Relaxed structures: ScIn2GaO6

One point defect at a time was put into ScIn2GaO6: In vacancy (site 2 of 2); H interstitial. The perfect cell has 30 atoms. Its lattice was held, and the atoms relaxed.

A neutral In vacancy (site 2 of 2) in ScIn2GaO6 (Cm), 30-atom cell, spin-polarized, relaxed in r2SCAN (VASP):
29
Lattice="1.5451 0 -6.6995 -5.7763 4.7943 0.274 5.7763 4.7943 -0.274" pbc="T T T"
O 3.87 3.196 -5.766
Sc 5.5 4.813 -5.816
O 3.747 6.366 -5.839
O -2.03 4.821 -5.565
Sc -0.29 3.196 -5.534
Sc -0.277 6.373 -5.542
O 0.88 7.99 -5.385
O 0.903 1.62 -5.34
O 0.903 4.773 -5.34
In 2.75 7.99 -4.58
In 2.761 1.622 -4.496
In 2.761 4.771 -4.496
O 4.85 4.824 -3.726
O -0.927 6.363 -3.452
O -0.98 3.196 -3.387
O 2.588 6.4 -3.186
O 2.688 3.196 -3.12
O -3.188 4.786 -2.912
Ga -1.275 1.582 -2.238
Ga -1.275 4.81 -2.238
Ga -1.308 7.99 -2.097
O 0.46 7.99 -1.421
O 0.394 1.658 -1.291
O 0.394 4.734 -1.291
O 3.849 4.982 -1.2
In 1.792 6.36 -1.242
In -3.984 4.827 -0.968
O -2.257 3.196 -0.861
O -1.927 6.205 -0.926

A neutral In vacancy (site 2 of 2) in ScIn2GaO6 (Cm), 30-atom cell, spin-polarized, relaxed in PBEsol (VASP):
29
Lattice="1.544 0 -6.6848 -5.7623 4.7861 0.2758 5.7623 4.7861 -0.2758" pbc="T T T"
O 3.898 3.191 -5.756
Sc 5.464 4.765 -5.78
O 3.752 6.343 -5.842
O -2.01 4.825 -5.566
Sc -0.294 3.191 -5.549
Sc -0.298 6.403 -5.504
O 0.901 7.977 -5.373
O 0.855 1.606 -5.257
O 0.855 4.776 -5.257
In 2.772 1.65 -4.554
In 2.772 4.731 -4.554
In 2.754 7.977 -4.563
O 4.865 4.812 -3.71
O -0.978 3.191 -3.413
O -0.898 6.356 -3.434
O 2.611 6.351 -3.185
O 2.712 3.191 -3.095
O -3.151 4.817 -2.91
Ga -1.252 1.593 -2.266
Ga -1.252 4.788 -2.266
Ga -1.269 7.977 -2.1
O 0.479 7.977 -1.441
In 1.759 6.334 -1.255
O 0.287 1.548 -1.212
O 0.287 4.833 -1.212
O 3.893 4.925 -1.203
In -4.003 4.833 -0.979
O -2.28 3.191 -0.871
O -1.87 6.243 -0.927

A neutral H interstitial in ScIn2GaO6 (Cm), 30-atom cell, relaxed in r2SCAN (VASP):
31
Lattice="1.5451 0 -6.6995 -5.7763 4.7943 0.274 5.7763 4.7943 -0.274" pbc="T T T"
O 3.776 3.261 -5.775
Sc 5.454 4.831 -5.77
O 3.761 6.425 -5.812
O 0.953 1.631 -5.482
Sc -0.322 3.225 -5.496
O -2.001 4.795 -5.501
Sc -0.306 6.425 -5.477
O 0.836 4.811 -5.302
O 0.836 8.039 -5.302
In 2.739 4.836 -4.567
In 2.739 8.015 -4.567
In 2.785 1.631 -4.493
O 4.859 4.898 -3.663
O -0.918 3.158 -3.389
O -0.916 6.425 -3.357
O 2.681 3.248 -3.154
O 2.565 6.425 -3.179
O -3.095 4.807 -2.88
Ga -1.152 4.763 -2.279
Ga -1.152 8.087 -2.279
Ga -1.352 1.631 -2.187
O 0.45 4.772 -1.34
O 0.45 8.078 -1.34
O 0.36 1.631 -1.193
In 1.89 3.256 -1.206
In 1.715 6.425 -1.223
O 3.625 4.899 -1.145
O -2.151 3.157 -0.871
In -3.887 4.8 -0.932
O -2.309 6.425 -0.791
H -0.005 1.631 -0.243

A neutral H interstitial in ScIn2GaO6 (Cm), 30-atom cell, relaxed in PBEsol (VASP):
31
Lattice="1.544 0 -6.6848 -5.7623 4.7861 0.2758 5.7623 4.7861 -0.2758" pbc="T T T"
O 3.78 3.256 -5.763
Sc 5.444 4.817 -5.763
O 3.768 6.414 -5.803
O 0.955 1.628 -5.5
Sc -0.318 3.225 -5.487
O -1.982 4.787 -5.488
Sc -0.3 6.414 -5.464
O 0.831 4.804 -5.294
O 0.831 8.024 -5.294
In 2.738 4.828 -4.565
In 2.738 8 -4.565
In 2.784 1.628 -4.489
O 4.859 4.888 -3.665
O -0.904 3.155 -3.389
O -0.908 6.414 -3.354
O 2.668 3.244 -3.152
O 2.562 6.414 -3.175
O -3.094 4.798 -2.876
Ga -1.153 4.754 -2.267
Ga -1.153 8.075 -2.267
Ga -1.338 1.628 -2.188
O 0.441 4.767 -1.317
O 0.441 8.062 -1.317
O 0.356 1.628 -1.179
In 1.877 3.247 -1.203
In 1.714 6.414 -1.222
O 3.619 4.879 -1.144
O -2.144 3.163 -0.868
In -3.885 4.796 -0.927
O -2.302 6.414 -0.789
H -0.029 1.628 -0.201
